Relaxed structures: La2FeAlO6

In La2FeAlO6, one Al atom in 4 was replaced by Si, Zn or Ge. All runs used one cell of 40 atoms, in which the atoms and the lattice relaxed.

La2FeAlO6 (C2/m), spin-polarized, not the ground state, relaxed in r2SCAN:
{"group": "C2/m", "cell": {"a": 9.456, "b": 5.452, "c": 5.5, "beta": 125.41}, "sites": [["Al", "2b", 0, 0.5, 0], ["Fe", "2c", 0, 0, 0.5], ["La", "4i", 0.2495, 0, 0.2452], ["O", "4i", 0.2431, 0.5, 0.3096], ["O", "8j", 0.0353, 0.2559, 0.7929]]}

Si substituting for Al in La2FeAlO6 (C2/m), 1 in 4, spin-polarized, not the ground state, relaxed in r2SCAN:
{"group": "C2/m", "cell": {"a": 11.006, "b": 10.904, "c": 9.414, "beta": 125.51}, "sites": [["Al", "2d", 0, 0.5, 0.5], ["Al", "4g", 0, 0.2498, 0], ["Fe", "4f", 0.25, 0.25, 0.5], ["Fe", "4i", 0.249, 0, 0.9995], ["La", "4i", 0.1212, 0.5, 0.2496], ["La", "4i", 0.1229, 0, 0.25], ["La", "8j", 0.1234, 0.2513, 0.7491], ["O", "4i", 0.1478, 0, 0.7321], ["O", "4i", 0.1559, 0.5, 0.7449], ["O", "8j", 0.0974, 0.1158, 0.4671], ["O", "8j", 0.1019, 0.3786, 0.4637], ["O", "8j", 0.1031, 0.128, 0.9636], ["O", "8j", 0.1056, 0.3722, 0.9685], ["O", "8j", 0.1534, 0.2486, 0.2438], ["Si", "2c", 0, 0, 0.5]]}

Si substituting for Al in La2FeAlO6 (C2/m), 1 in 4, spin-polarized, not the ground state, relaxed in PBEsol:
{"group": "C2/m", "cell": {"a": 10.955, "b": 10.82, "c": 9.389, "beta": 125.44}, "sites": [["Al", "2d", 0, 0.5, 0.5], ["Al", "4g", 0, 0.2497, 0], ["Fe", "4f", 0.25, 0.25, 0.5], ["Fe", "4i", 0.249, 0, 0.9994], ["La", "4i", 0.1205, 0.5, 0.2482], ["La", "4i", 0.122, 0, 0.2488], ["La", "8j", 0.1238, 0.2512, 0.7507], ["O", "4i", 0.149, 0, 0.7306], ["O", "4i", 0.1568, 0.5, 0.7429], ["O", "8j", 0.097, 0.117, 0.4645], ["O", "8j", 0.1019, 0.3775, 0.4613], ["O", "8j", 0.1022, 0.128, 0.9617], ["O", "8j", 0.1043, 0.3724, 0.9663], ["O", "8j", 0.1556, 0.2485, 0.244], ["Si", "2c", 0, 0, 0.5]]}

Zn substituting for Al in La2FeAlO6 (C2/m), 1 in 4, spin-polarized, not the ground state, relaxed in r2SCAN:
{"group": "C2/m", "cell": {"a": 11.035, "b": 10.908, "c": 9.508, "beta": 125.44}, "sites": [["Al", "2c", 0, 0, 0.5], ["Al", "4g", 0, 0.2506, 0], ["Fe", "4f", 0.25, 0.25, 0.5], ["Fe", "4i", 0.2492, 0, 0.9968], ["La", "4i", 0.1247, 0, 0.2471], ["La", "4i", 0.1271, 0.5, 0.2511], ["La", "8j", 0.1284, 0.2507, 0.7506], ["O", "4i", 0.0874, 0, 0.7418], ["O", "4i", 0.0938, 0.5, 0.7565], ["O", "8j", 0.0855, 0.2515, 0.2426], ["O", "8j", 0.1377, 0.1281, 0.034], ["O", "8j", 0.1393, 0.1225, 0.5361], ["O", "8j", 0.1412, 0.3716, 0.0403], ["O", "8j", 0.1501, 0.3718, 0.5383], ["Zn", "2d", 0, 0.5, 0.5]]}

Zn substituting for Al in La2FeAlO6 (C2/m), 1 in 4, spin-polarized, not the ground state, relaxed in PBEsol:
{"group": "C2/m", "cell": {"a": 11.001, "b": 10.846, "c": 9.463, "beta": 125.5}, "sites": [["Al", "2c", 0, 0, 0.5], ["Al", "4g", 0, 0.2507, 0], ["Fe", "4f", 0.25, 0.25, 0.5], ["Fe", "4i", 0.2494, 0, 0.9971], ["La", "4i", 0.1248, 0, 0.2469], ["La", "4i", 0.1279, 0.5, 0.2515], ["La", "8j", 0.1291, 0.2509, 0.7506], ["O", "4i", 0.0859, 0, 0.7424], ["O", "4i", 0.0919, 0.5, 0.7568], ["O", "8j", 0.0832, 0.252, 0.2427], ["O", "8j", 0.1391, 0.1279, 0.0367], ["O", "8j", 0.1404, 0.1227, 0.5383], ["O", "8j", 0.1428, 0.3718, 0.0432], ["O", "8j", 0.1524, 0.3717, 0.5415], ["Zn", "2d", 0, 0.5, 0.5]]}

Ge substituting for Al in La2FeAlO6 (C2/m), 1 in 4, spin-polarized, not the ground state, relaxed in r2SCAN:
{"group": "C2/m", "cell": {"a": 11.058, "b": 10.952, "c": 9.457, "beta": 125.51}, "sites": [["Al", "2d", 0, 0.5, 0.5], ["Al", "4g", 0, 0.25, 0], ["Fe", "4f", 0.25, 0.25, 0.5], ["Fe", "4i", 0.2495, 0, 0.9996], ["Ge", "2c", 0, 0, 0.5], ["La", "4i", 0.1175, 0.5, 0.2486], ["La", "4i", 0.1229, 0, 0.246], ["La", "8j", 0.1242, 0.2528, 0.7515], ["O", "4i", 0.1552, 0.5, 0.7443], ["O", "4i", 0.1575, 0, 0.7406], ["O", "8j", 0.0986, 0.1204, 0.46], ["O", "8j", 0.1018, 0.3786, 0.4634], ["O", "8j", 0.1027, 0.1281, 0.9638], ["O", "8j", 0.1033, 0.3715, 0.9647], ["O", "8j", 0.1556, 0.2492, 0.2436]]}

Ge substituting for Al in La2FeAlO6 (C2/m), 1 in 4, spin-polarized, not the ground state, relaxed in PBEsol:
{"group": "C2/m", "cell": {"a": 11.012, "b": 10.856, "c": 9.444, "beta": 125.45}, "sites": [["Al", "2d", 0, 0.5, 0.5], ["Al", "4g", 0, 0.25, 0], ["Fe", "4f", 0.25, 0.25, 0.5], ["Fe", "4i", 0.2496, 0, 0.9999], ["Ge", "2c", 0, 0, 0.5], ["La", "4i", 0.1169, 0.5, 0.248], ["La", "4i", 0.1224, 0, 0.2454], ["La", "8j", 0.1247, 0.2526, 0.7528], ["O", "4i", 0.156, 0.5, 0.7424], ["O", "4i", 0.1595, 0, 0.7399], ["O", "8j", 0.0978, 0.1215, 0.4565], ["O", "8j", 0.1015, 0.3775, 0.4611], ["O", "8j", 0.1019, 0.1277, 0.962], ["O", "8j", 0.1025, 0.3719, 0.9626], ["O", "8j", 0.1573, 0.2495, 0.2429]]}
